Sc2GaAl2As5 (Imm2)

Sc2GaAl2As5 was modelled from In2GaAl2N5 (Imm2; itself made from AlN by substitution) by replacing In by Sc, then replacing N by As.

PBEsol: plane-wave DFT (VASP), gave the structure
SevenNet-0: machine-learned potential, relaxed for itself

Computing times, on virtual CPUs of a shared server
Method | k-points | One run
PBEsol (VASP) | 7×7×7 | 2.6 min on 4 CPUs
SevenNet-0 | n/a | 1.1 s on 1 CPU
One run is the wall time to compute the 10-atom cell from scratch, at fixed geometry with those k-points, plus any analysis of its bands, orbitals and charges, which differs between methods.

Band gap (eV): PBEsol gives 0.98
Formation energy (eV/atom): PBEsol gives −0.526, SevenNet-0 gives −0.634
Volume per atom (Å³): PBEsol gives 24.67, SevenNet-0 gives 25.39
Harmonic-mean electron mass (m_e): PBEsol gives 0.893
Harmonic-mean hole mass (m_e): PBEsol gives 0.40

In PBEsol the gap is direct; the valence edge is mainly As p.

At 0 K, SevenNet-0 finds a vibration that is very soft or unstable.

The crystal is orthorhombic (Imm2). Its primitive cell in fractional coordinates:
a, b, c = 4.061, 5.719, 11.186 Å; α, β, γ = 75.19°, 100.46°, 90°
As 0.5941 0.6637 0.1881
As 0 0.2634 0
As 0.4059 0.8518 0.8119
As 0.8075 0.4153 0.6151
As 0.1925 0.0303 0.3849
Al 0.0922 0.9102 0.1844
Al 0.9078 0.0946 0.8156
Ga 0.5 0.5083 0
Sc 0.3013 0.7049 0.6027
Sc 0.6987 0.3076 0.3973

Sc has 4 As at 2.60 to 2.65 Å; Al has 4 As at 2.46 to 2.48 Å; Ga has 4 As at 2.46 to 2.47 Å.